Relaxed structures: NbSeTe

Sheets with different numbers of (0001) layers were taken from layered NbSeTe, stacked as in the bulk. Indices refer to the conventional cell of the ordered crystal (P-3m1). Each sheet stands free in vacuum, and its atoms and in-plane lattice relaxed.

NbSeTe (P-3m1), relaxed in PBE+D3(BJ) (GPAW):
{"group": "P-3m1", "cell": {"a": 3.525, "c": 12.959}, "sites": [["Nb", "2d", "1/3", "2/3", 0.7321], ["Se", "2d", "1/3", "2/3", 0.3905], ["Te", "2d", "1/3", "2/3", 0.1202]]}

A sheet of NbSeTe (P-3m1), 1 layer, relaxed in PBE+D3(BJ) (GPAW):
3
Lattice="3.5325 0 0 -1.7662 3.0592 0 0 0 16.5099" pbc="T T F"
Te 1.766 1.02 6.497
Nb 0 2.039 8.418
Se 1.766 1.02 10.014

A sheet of NbSeTe (P-3m1), 2 layers, relaxed in PBE+D3(BJ) (GPAW):
6
Lattice="3.5298 0 0 -1.7649 3.0569 0 0 0 22.8553" pbc="T T F"
Te 1.765 1.019 6.49
Nb 0 2.038 8.415
Se 1.765 1.019 9.998
Se 0 2.038 12.858
Nb 1.765 1.019 14.44
Te 0 2.038 16.365

A sheet of NbSeTe (P-3m1), 3 layers, relaxed in PBE+D3(BJ) (GPAW):
9
Lattice="3.5251 0 0 -1.7626 3.0529 0 0 0 29.5033" pbc="T T F"
Te 1.763 1.018 6.475
Nb 0 2.035 8.403
Se 1.763 1.018 9.988
Se 0 2.035 12.841
Nb 1.763 1.018 14.43
Te 0 2.035 16.348
Te 1.763 1.018 19.518
Nb 0 2.035 21.434
Se 1.763 1.018 23.038

A sheet of NbSeTe (P-3m1), 5 layers, relaxed in PBE+D3(BJ) (GPAW):
15
Lattice="3.5236 0 0 -1.7618 3.0516 0 0 0 42.4967" pbc="T T F"
Te 1.762 1.017 6.459
Nb 0 2.034 8.387
Se 1.762 1.017 9.974
Se 0 2.034 12.833
Nb 1.762 1.017 14.424
Te 0 2.034 16.34
Te 1.762 1.017 19.488
Nb 0 2.034 21.407
Se 1.762 1.017 22.996
Se 0 2.034 25.848
Nb 1.762 1.017 27.437
Te 0 2.034 29.357
Te 1.762 1.017 32.532
Nb 0 2.034 34.448
Se 1.762 1.017 36.053
